FeCoMn (Pnma)

FeCoMn was built from FeCoNi (Pnma) by replacing Ni by Mn.

How was it computed?
The DFT code relaxed the cell in PBEsol, with the DFT code's soft PAW datasets, plane waves to 420 eV, Gaussian smearing of 0.1 eV. A copy was also relaxed with the hybrid HSE06, the machine-learned potential PET-OMat-S and r2SCAN.

Computing times, on virtual CPUs of a shared AMD EPYC server
Method | k-points | One run
PBEsol | 8×8×5 | 51 s on 1 CPU
r2SCAN | 8×8×5 | 54 s on 1 CPU
HSE06 | 8×8×5 | 68 s on 8 CPUs
PET-OMat-S | n/a | under 1 s on 1 CPU
PBEsol+DMFT (w2dynamics) | 10×8×6 | not given
One run is the wall time to compute the 12-atom cell from scratch, at fixed geometry with those k-points, plus any analysis of its bands, orbitals and charges, which differs between methods. DMFT's k-points and times are for primitive cells, which can have fewer atoms, and one run covers its bands and all the iterations of its loop.

The properties listed below are for a state with no moment on Co, Fe or Mn. The formation energy's elemental references include antiferromagnetic fcc Mn. HSE06 tends to make a metal's bands too wide and its moments too large, so a GGA is often nearer to measurement. The density of states is a broadened average over interpolated bands, and can be 20% or more from the value at the Fermi level itself.

Where are the atoms?
The crystal is orthorhombic, Pnma (No. 62), with a = 4.233 Å, b = 3.856 Å, c = 7.311 Å. Its sites are Fe 4c (0.167, 1/4, 0.832); Co 4c (0.164, 1/4, 0.167); Mn 4c (0.168, 1/4, 0.500).

What does the calculation predict?
Formation energy (eV/atom): PBEsol gives −0.051, PET-OMat-S gives 0.011, r2SCAN gives 0.459
Volume per atom (Å³): PBEsol gives 9.95, HSE06 gives 9.78, PET-OMat-S gives 10.33, r2SCAN gives 10.01
Bulk modulus (GPa): PBEsol gives 315, PET-OMat-S gives 130, r2SCAN gives 313
Density of states within 0.4 eV of E_F (states/eV per atom): PBEsol gives 1.22, HSE06 gives 0.63, r2SCAN gives 1.16
Shear modulus (GPa): PBEsol gives 189, PET-OMat-S gives 125, r2SCAN gives 183
Debye temperature from elasticity (K): PBEsol gives 687, PET-OMat-S gives 556, r2SCAN gives 678
Highest phonon at Γ (cm⁻¹): PBEsol gives 337, PET-OMat-S gives 304

It has no band gap in PBEsol, and the states at the Fermi level are mainly Fe d, Co d and Mn d. It has none in HSE06 either. Dynamical mean-field theory (PBEsol+DMFT in w2dynamics; U = 7.3 eV and J = 0.88 eV on Co d; U = 6.6 eV and J = 0.82 eV on Fe d; U = 6 eV and J = 0.76 eV on Mn d) describes the paramagnet at 600 K. Such results depend on U and J. The paramagnet is a Fermi liquid. It has a mass enhancement of 1.5 and no large unscreened d moment.

What is known of its stability?
At 0 K, PBEsol finds no imaginary vibration at the zone centre.